Orthorhombic La2AgSi from first principles

The starting structure is a calculated one from the Alexandria database (agm003167679).

How was it computed?
Our DFT code relaxed the cell in r2SCAN, with our DFT code's soft PAW datasets, plane waves to 500 eV, Gaussian smearing of 0.1 eV. A copy was also relaxed with the hybrid HSE06 (our DFT code).

Computing times, on virtual CPUs of a shared AMD EPYC server
Method | k-points | One run
r2SCAN (our DFT code) | 11×10×5 | 49 s on 1 CPU
r2SCAN (VASP) | 11×10×5 | not given
MS-B86bl (VASP) | 11×10×5 | not given
r2SCAN+SOC (our DFT code) | 11×10×5 | 70 s on 1 CPU
HSE06 (our DFT code) | 9×8×4 | 55 s on 2 CPUs
One run is the wall time to compute the 4-atom cell from scratch, at fixed geometry with those k-points, plus any analysis of its bands, orbitals and charges, which differs between methods.

The plasma energy is the unscreened one, from the bands' slopes on the Fermi surface, which was sampled on a fine grid of its own, and not on the k-mesh. It is not the plasmon's energy, which is shifted by transitions between bands. Among metals that have been measured, Drude fits to optical data mostly come within 10% of such values for simple and noble metals. They are up to about 40% lower for transition metals and their compounds, and lower still for strongly correlated ones. The mean over directions is a root mean square. The product ρλ of resistivity and mean free path follows from the Fermi surface alone, which was sampled on a fine grid of its own, and not on the k-mesh. It assumes one mean free path λ for all electrons, and gives neither ρ nor λ by itself. The smaller it is, the less resistivity a thin film's or wire's surfaces add. As a guide to real films it is rough: among metals that have been measured, fits to resistivity against thickness match it for some, and are larger for most, at times tenfold. The mean over directions is a harmonic one. HSE06 tends to make a metal's bands too wide and its moments too large, so a GGA is often nearer to measurement.

Where are the atoms?
The crystal is orthorhombic (Pmmm). Its primitive cell in POSCAR format:
La2AgSi
1.0
3.549 0 0
0 3.9636 0
0 0 7.54
Si Ag La
1 1 2
Direct
0.5 0.5 0.5
0.5 0.5 0
0 0 0.2688
0 0 0.7312

What is known of its stability?
At 0 K, PBEsol in our DFT code finds an imaginary vibration in a supercell of 96 atoms, which may only come from too few k-points, though HSE06 finds no imaginary vibration at the zone centre. The machine-learned potential MACE-MPA-0 relaxes the crystal into a higher symmetry, or very nearly so.

What does the calculation predict?
Property | Method and value
Formation energy (eV/atom) | r2SCAN gives −0.459, HSE06 gives −0.463
Volume per atom (Å³) | r2SCAN gives 26.52, HSE06 gives 26.58
Drude plasma energy (mean over directions), in eV | r2SCAN gives 3.65
Resistivity times mean free path, ρλ (mean over directions), in 10⁻¹⁶ Ω m² | r2SCAN gives 19.2

It has no band gap in r2SCAN, and the states at the Fermi level are mainly La d. It has none in HSE06 either. PBEsol+D3 in the program GPAW has no result, as it didn't converge within the allowed steps.